Relaxed structures: La2FeZnO6

In La2FeZnO6, every Zn atom was replaced by Cd or Hg. Each began in the structure of La2FeZnO6, and the atoms and the lattice relaxed within its symmetry.

La2FeZnO6 (R-3), spin-polarized, relaxed in r2SCAN (VASP):
{"group": "R-3", "cell": {"a": 5.574, "c": 13.31}, "sites": [["Fe", "3b", 0, 0, 0.5], ["La", "6c", 0, 0, 0.2505], ["O", "18f", 0.0121, 0.4399, 0.2487], ["Zn", "3a", 0, 0, 0]]}

La2FeCdO6 (R-3), spin-polarized, unstable to distortion according to a learned potential, relaxed in PBEsol (VASP) (doubtful):
{"group": "R-3", "cell": {"a": 5.76, "c": 13.147}, "sites": [["Cd", "3a", 0, 0, 0], ["Fe", "3b", 0, 0, 0.5], ["La", "6c", 0, 0, 0.2582], ["O", "18f", 0.0413, 0.4292, 0.2485]]}

La2FeHgO6 (R-3), spin-polarized, relaxed in PBEsol (VASP) (doubtful):
{"group": "R-3", "cell": {"a": 5.865, "c": 13.147}, "sites": [["Fe", "3b", 0, 0, 0.5], ["Hg", "3a", 0, 0, 0], ["La", "6c", 0, 0, 0.2609], ["O", "18f", 0.0384, 0.2796, 0.5828]]}

La2FeHgO6 (R-3), held on the lattice of La2FeZnO6, spin-polarized, relaxed in r2SCAN (VASP):
{"group": "R-3", "cell": {"a": 5.574, "c": 13.31}, "sites": [["Fe", "3b", 0, 0, 0.5], ["Hg", "3a", 0, 0, 0], ["La", "6c", 0, 0, 0.2528], ["O", "18f", 0.0376, 0.4288, 0.2462]]}

La2FeHgO6 (R-3), held on the lattice of La2FeZnO6, spin-polarized, relaxed in PBEsol (VASP) (doubtful):
{"group": "R-3", "cell": {"a": 5.514, "c": 13.056}, "sites": [["Fe", "3b", 0, 0, 0.5], ["Hg", "3a", 0, 0, 0], ["La", "6c", 0, 0, 0.253], ["O", "18f", 0.0396, 0.4287, 0.2465]]}
